Relaxed structures: Si3N4

One point defect at a time was put into Si3N4: N vacancy (site 3 of 4); O interstitial. The perfect cell has 28 atoms. Its lattice was held, and the atoms relaxed.

A neutral O interstitial in Si3N4 (P31c), 28-atom cell, relaxed in PBE (VASP):
29
Lattice="0 0 5.66 7.8092 0 0 3.9046 6.763 0" pbc="T T T"
Si 6.451 1.137 0.017
N 7.726 4.517 0.8
Si 9.094 3.484 1.095
Si 6.169 3.865 1.209
Si 7.977 6.194 1.172
N 10.344 4.705 1.305
N 6.314 6.724 1.346
N 6.475 2.152 1.414
O 3.394 2.439 2.546
N 8.787 2.751 2.674
N 8.791 6.439 2.716
N 7.756 0.025 2.804
Si 7.417 1.74 2.823
N 5.593 4.461 2.758
Si 10.354 5.634 2.778
Si 5.496 6.218 2.796
Si 2.286 2.906 3.839
N 4.043 2.229 3.869
Si 4.124 0.464 4.045
Si 5.371 3.384 4.094
N 2.706 4.593 4.146
N 2.436 0.077 4.179
N 6.593 2.17 4.285
N 1.666 2.359 5.463
N 7.773 0.015 5.635
N 4.921 0.279 5.564
Si 1.598 0.625 5.625
N 5.036 4.173 5.591
Si 3.531 5.067 5.61
